Relaxed structures: HfGe2

A uniaxial stress strained HfGe2 along [001]. Positive strain is tensile. The atoms and the rest of the lattice relaxed, so that the only stress is the imposed one.

HfGe2 (Cmcm), relaxed in HSE06 (our DFT code):
{"group": "Cmcm", "cell": {"a": 3.791, "b": 15.025, "c": 3.75}, "sites": [["Ge", "4c", 0, 0.2501, 0.75], ["Ge", "4c", 0, 0.4405, 0.25], ["Hf", "4c", 0, 0.1062, 0.25]]}

HfGe2 (Cmcm), relaxed in rev-vdW-DF2 (CP2K):
{"group": "Cmcm", "cell": {"a": 3.848, "b": 15.025, "c": 3.812}, "sites": [["Ge", "4c", 0, 0.2502, 0.25], ["Ge", "4c", 0, 0.4372, 0.75], ["Hf", "4c", 0, 0.1051, 0.75]]}

HfGe2 (Cmcm), -2% uniaxial strain along [001], relaxed in r2SCAN (our DFT code):
{"group": "Cmcm", "cell": {"a": 3.81, "b": 15.126, "c": 3.678}, "sites": [["Ge", "4c", 0, 0.2508, 0.25], ["Ge", "4c", 0, 0.441, 0.75], ["Hf", "4c", 0, 0.1069, 0.75]]}

HfGe2 (Cmcm), -2% uniaxial strain along [001], relaxed in PBEsol (our DFT code):
{"group": "Cmcm", "cell": {"a": 3.803, "b": 14.832, "c": 3.678}, "sites": [["Ge", "4c", 0, 0.2508, 0.25], ["Ge", "4c", 0, 0.4391, 0.75], ["Hf", "4c", 0, 0.1051, 0.75]]}

HfGe2 (Cmcm), -2% uniaxial strain along [001], relaxed in HSE06 (our DFT code):
{"group": "Cmcm", "cell": {"a": 3.815, "b": 15.101, "c": 3.675}, "sites": [["Ge", "4c", 0, 0.2507, 0.25], ["Ge", "4c", 0, 0.4405, 0.75], ["Hf", "4c", 0, 0.1064, 0.75]]}

HfGe2 (Cmcm), -1% uniaxial strain along [001], relaxed in HSE06 (our DFT code):
{"group": "Cmcm", "cell": {"a": 3.803, "b": 15.065, "c": 3.713}, "sites": [["Ge", "4c", 0, 0.2504, 0.25], ["Ge", "4c", 0, 0.4405, 0.75], ["Hf", "4c", 0, 0.1063, 0.75]]}

HfGe2 (Cmcm), +1% uniaxial strain along [001], relaxed in r2SCAN (our DFT code):
{"group": "Cmcm", "cell": {"a": 3.774, "b": 14.988, "c": 3.791}, "sites": [["Ge", "4c", 0, 0.2502, 0.75], ["Ge", "4c", 0, 0.4408, 0.25], ["Hf", "4c", 0, 0.1063, 0.25]]}

HfGe2 (Cmcm), +1% uniaxial strain along [001], relaxed in HSE06 (our DFT code):
{"group": "Cmcm", "cell": {"a": 3.779, "b": 14.975, "c": 3.788}, "sites": [["Ge", "4c", 0, 0.2499, 0.25], ["Ge", "4c", 0, 0.4405, 0.75], ["Hf", "4c", 0, 0.106, 0.75]]}

HfGe2 (Cmcm), +2% uniaxial strain along [001], relaxed in r2SCAN (our DFT code):
{"group": "Cmcm", "cell": {"a": 3.765, "b": 14.935, "c": 3.828}, "sites": [["Ge", "4c", 0, 0.25, 0.75], ["Ge", "4c", 0, 0.4407, 0.25], ["Hf", "4c", 0, 0.1061, 0.25]]}

HfGe2 (Cmcm), +2% uniaxial strain along [001], relaxed in HSE06 (our DFT code):
{"group": "Cmcm", "cell": {"a": 3.768, "b": 14.924, "c": 3.825}, "sites": [["Ge", "4c", 0, 0.2497, 0.75], ["Ge", "4c", 0, 0.4403, 0.25], ["Hf", "4c", 0, 0.1059, 0.25]]}

HfGe2 (Cmcm), +2% uniaxial strain along [001], relaxed in rev-vdW-DF2 (CP2K):
{"group": "Cmcm", "cell": {"a": 3.826, "b": 14.931, "c": 3.889}, "sites": [["Ge", "4c", 0, 0.2498, 0.75], ["Ge", "4c", 0, 0.4368, 0.25], ["Hf", "4c", 0, 0.1046, 0.25]]}

HfGe2 (Cmcm), +2% uniaxial strain along [001], other dimensions held, relaxed in r2SCAN (our DFT code):
{"group": "Cmcm", "cell": {"a": 3.785, "b": 15.031, "c": 3.828}, "sites": [["Ge", "4c", 0, 0.2501, 0.75], ["Ge", "4c", 0, 0.4408, 0.25], ["Hf", "4c", 0, 0.1064, 0.25]]}

HfGe2 (Cmcm), +2% uniaxial strain along [001], other dimensions held, relaxed in HSE06 (our DFT code):
{"group": "Cmcm", "cell": {"a": 3.791, "b": 15.025, "c": 3.825}, "sites": [["Ge", "4c", 0, 0.2498, 0.75], ["Ge", "4c", 0, 0.4404, 0.25], ["Hf", "4c", 0, 0.1061, 0.25]]}
